Computed properties of ZrTa3Ge4Te4 (I4mm)

This crystal was derived from TaSiTe (P4/nmm) by replacing 25% of the Ta by Zr in an ordered pattern, then replacing Si by Ge.

Method
r2SCAN+D3(BJ): meta-GGA DFT, gave the structure
HSE06+D3(BJ): hybrid DFT, relaxed for itself
rVV10: plane-wave DFT, relaxed for itself

Computing times, on virtual CPUs of a shared AMD EPYC server
Method | k-points | One run
r2SCAN+D3(BJ) | 6×6×6 | 2.1 min on 1 CPU
rVV10 | 6×6×6 | 83 s on 1 CPU
r2SCAN | 6×6×6 | 80 s on 1 CPU
HSE12s | 6×6×6 | 2.2 min on 12 CPUs
HSE06+D3(BJ) | 6×6×6 | 56 s on 12 CPUs
One run is the wall time to compute the 12-atom cell from scratch, at fixed geometry with those k-points, plus any analysis of its bands, orbitals and charges, which differs between methods.

HSE06+D3(BJ): In tests on layered crystals, this functional made a layer's own lattice about 1% too small, and put the layers about 3% too close. HSE06+D3(BJ) tends to make a metal's bands too wide and its moments too large, so a GGA is often nearer to measurement. The density of states is a broadened average over interpolated bands, and can be 20% or more from the value at the Fermi level itself.

Structure
The crystal is tetragonal (I4mm). Its primitive cell in POSCAR format:
ZrTa3Ge4Te4
1.0
-5.1399 0 0
0 -5.1399 0
2.57 2.57 10.0474
Ge Te Zr Ta
4 4 1 3
Direct
0.9991 0.9991 0.9972
0.4981 0.4981 0.9972
0.9991 0.4981 0.9972
0.4981 0.9991 0.9972
0.0815 0.0815 0.663
0.5814 0.5814 0.6628
0.4205 0.9205 0.341
0.9205 0.4205 0.341
0.8541 0.8541 0.2081
0.348 0.348 0.1959
0.6498 0.1498 0.7996
0.1498 0.6498 0.7996

Stability
At 0 K, r2SCAN+D3(BJ) finds no imaginary vibration at the zone centre.

Properties
Property | r2SCAN+D3(BJ) | HSE06+D3(BJ) | rVV10
Formation energy (eV/atom) | −0.427 | −0.499 | −0.258
Volume per atom (Å³) | 22.12 | 20.48 | 23.25
Bulk modulus (GPa) | n/a | n/a | 51
Density of states within 0.4 eV of E_F (states/eV per atom) | 0.39 | 0.34 | 0.45
Shear modulus (GPa) | n/a | n/a | 29

It has no band gap in r2SCAN+D3(BJ), and the states at the Fermi level are mainly Ta d. It has none in HSE12s or HSE06+D3(BJ) either.